Relaxed structures: TiPtCu4

The amount of Pd in TiPtCu4 was varied, by putting it in place of one Pt atom in cells of 48 and 24 atoms. In each cell the atoms and the lattice relaxed.

TiPtCu4 (F-43m), relaxed in LDA (GPAW):
{"group": "F-43m", "cell": {"a": 6.635}, "sites": [["Cu", "16e", 0.1248, 0.1248, 0.3752], ["Pt", "4d", 0.25, 0.25, 0.75], ["Ti", "4a", 0, 0, 0]]}

Pd substituting for Pt in TiPtCu4 (F-43m), 12.5% Pd, relaxed in r2SCAN (our DFT code):
{"group": "F-43m", "cell": {"a": 13.445}, "sites": [["Cu", "16e", 0.1874, 0.1874, 0.3126], ["Cu", "16e", 0.1874, 0.1874, 0.8126], ["Cu", "48h", 0.0625, 0.0625, 0.8128], ["Cu", "48h", 0.0625, 0.0625, 0.3126], ["Pd", "4a", 0, 0, 0], ["Pt", "4b", 0, 0, 0.5], ["Pt", "24g", 0.0001, 0.25, 0.75], ["Ti", "16e", 0.1249, 0.1249, 0.6249], ["Ti", "16e", 0.1262, 0.1262, 0.1262]]}

Pd substituting for Pt in TiPtCu4 (F-43m), 12.5% Pd, relaxed in PBEsol (our DFT code):
{"group": "F-43m", "cell": {"a": 13.386}, "sites": [["Cu", "16e", 0.1874, 0.1874, 0.8126], ["Cu", "16e", 0.1874, 0.1874, 0.3126], ["Cu", "48h", 0.0625, 0.0625, 0.8128], ["Cu", "48h", 0.0625, 0.0625, 0.3126], ["Pd", "4a", 0, 0, 0], ["Pt", "4b", 0, 0, 0.5], ["Pt", "24g", 0.0001, 0.25, 0.75], ["Ti", "16e", 0.125, 0.125, 0.625], ["Ti", "16e", 0.1259, 0.1259, 0.1259]]}

Pd substituting for Pt in TiPtCu4 (F-43m), 12.5% Pd, relaxed in r2SCAN+SOC (our DFT code):
{"group": "F-43m", "cell": {"a": 13.439}, "sites": [["Cu", "16e", 0.1874, 0.1874, 0.8126], ["Cu", "16e", 0.1874, 0.1874, 0.3126], ["Cu", "48h", 0.0625, 0.0625, 0.8128], ["Cu", "48h", 0.0626, 0.0626, 0.3126], ["Pd", "4a", 0, 0, 0], ["Pt", "4b", 0, 0, 0.5], ["Pt", "24g", 0.0001, 0.25, 0.75], ["Ti", "16e", 0.1249, 0.1249, 0.6249], ["Ti", "16e", 0.1261, 0.1261, 0.1261]]}

Pd substituting for Pt in TiPtCu4 (F-43m), 12.5% Pd, relaxed in HSE06 (our DFT code):
{"group": "F-43m", "cell": {"a": 13.512}, "sites": [["Cu", "16e", 0.1873, 0.1873, 0.3127], ["Cu", "16e", 0.1873, 0.1873, 0.8127], ["Cu", "48h", 0.0626, 0.0626, 0.8128], ["Cu", "48h", 0.0626, 0.0626, 0.3127], ["Pd", "4a", 0, 0, 0], ["Pt", "4b", 0, 0, 0.5], ["Pt", "24g", 0.0003, 0.25, 0.25], ["Ti", "16e", 0.1249, 0.1249, 0.6249], ["Ti", "16e", 0.1264, 0.1264, 0.1264]]}

Pd substituting for Pt in TiPtCu4 (F-43m), 25% Pd, relaxed in r2SCAN (our DFT code):
{"group": "P-43m", "cell": {"a": 6.724}, "sites": [["Cu", "4e", 0.1253, 0.1253, 0.1253], ["Cu", "12i", 0.1257, 0.3752, 0.3752], ["Pd", "1b", 0.5, 0.5, 0.5], ["Pt", "3d", 0, 0, 0.5], ["Ti", "4e", 0.2478, 0.2478, 0.7522]]}

Pd substituting for Pt in TiPtCu4 (F-43m), 25% Pd, relaxed in PBEsol (our DFT code):
{"group": "P-43m", "cell": {"a": 6.694}, "sites": [["Cu", "4e", 0.1253, 0.1253, 0.1253], ["Cu", "12i", 0.1256, 0.3751, 0.3751], ["Pd", "1b", 0.5, 0.5, 0.5], ["Pt", "3d", 0, 0, 0.5], ["Ti", "4e", 0.2481, 0.2481, 0.7519]]}

Pd substituting for Pt in TiPtCu4 (F-43m), 25% Pd, relaxed in LDA (GPAW):
{"group": "P-43m", "cell": {"a": 6.636}, "sites": [["Cu", "4e", 0.1253, 0.1253, 0.1253], ["Cu", "12i", 0.1257, 0.3752, 0.3752], ["Pd", "1b", 0.5, 0.5, 0.5], ["Pt", "3d", 0, 0, 0.5], ["Ti", "4e", 0.2482, 0.2482, 0.7518]]}

Pd substituting for Pt in TiPtCu4 (F-43m), 25% Pd, relaxed in r2SCAN+SOC (our DFT code):
{"group": "P-43m", "cell": {"a": 6.722}, "sites": [["Cu", "4e", 0.1253, 0.1253, 0.1253], ["Cu", "12i", 0.1256, 0.3751, 0.3751], ["Pd", "1b", 0.5, 0.5, 0.5], ["Pt", "3d", 0, 0, 0.5], ["Ti", "4e", 0.2479, 0.2479, 0.7521]]}

Pd substituting for Pt in TiPtCu4 (F-43m), 25% Pd, relaxed in HSE06 (our DFT code):
{"group": "P-43m", "cell": {"a": 6.759}, "sites": [["Cu", "4e", 0.1255, 0.1255, 0.1255], ["Cu", "12i", 0.1257, 0.375, 0.375], ["Pd", "1b", 0.5, 0.5, 0.5], ["Pt", "3d", 0, 0, 0.5], ["Ti", "4e", 0.2474, 0.2474, 0.7526]]}
